Relaxed structures: Au2AgIn

In Au2AgIn at 0.5 GPa, every In atom was replaced by Al, Si or Pb. Each began in the structure of Au2AgIn, and the atoms and the lattice relaxed at 0.5 GPa within its symmetry.

Au2AgIn (P-6m2), at 0.5 GPa, relaxed in LDA (VASP):
{"group": "P-6m2", "cell": {"a": 4.184, "c": 16.116}, "sites": [["Ag", "1a", 0, 0, 0], ["Ag", "2h", "1/3", "2/3", 0.159], ["Au", "2i", "2/3", "1/3", 0.0816], ["Au", "2i", "2/3", "1/3", 0.2456], ["Au", "2i", "2/3", "1/3", 0.4153], ["In", "1d", "1/3", "2/3", 0.5], ["In", "2g", 0, 0, 0.326]]}

Au2AgAl (P-6m2), at 0.5 GPa, relaxed in LDA (VASP):
{"group": "P-6m2", "cell": {"a": 3.931, "c": 16.601}, "sites": [["Ag", "1a", 0, 0, 0], ["Ag", "2h", "1/3", "2/3", 0.1686], ["Al", "1d", "1/3", "2/3", 0.5], ["Al", "2g", 0, 0, 0.331], ["Au", "2i", "2/3", "1/3", 0.0847], ["Au", "2i", "2/3", "1/3", 0.2557], ["Au", "2i", "2/3", "1/3", 0.4184]]}

Au2AgSi (P-6m2), at 0.5 GPa, relaxed in LDA (VASP):
{"group": "P-6m2", "cell": {"a": 3.796, "c": 17.392}, "sites": [["Ag", "1a", 0, 0, 0], ["Ag", "2h", "1/3", "2/3", 0.1744], ["Au", "2i", "2/3", "1/3", 0.0869], ["Au", "2i", "2/3", "1/3", 0.2636], ["Au", "2i", "2/3", "1/3", 0.4212], ["Si", "1d", "1/3", "2/3", 0.5], ["Si", "2g", 0, 0, 0.3355]]}

Au2AgPb (P-6m2), at 0.5 GPa, relaxed in LDA (VASP) (doubtful):
{"group": "P-6m2", "cell": {"a": 4.257, "c": 16.551}, "sites": [["Ag", "1a", 0, 0, 0], ["Ag", "2h", "1/3", "2/3", 0.1523], ["Au", "2i", "2/3", "1/3", 0.0785], ["Au", "2i", "2/3", "1/3", 0.2369], ["Au", "2i", "2/3", "1/3", 0.411], ["Pb", "1d", "1/3", "2/3", 0.5], ["Pb", "2g", 0, 0, 0.3191]]}
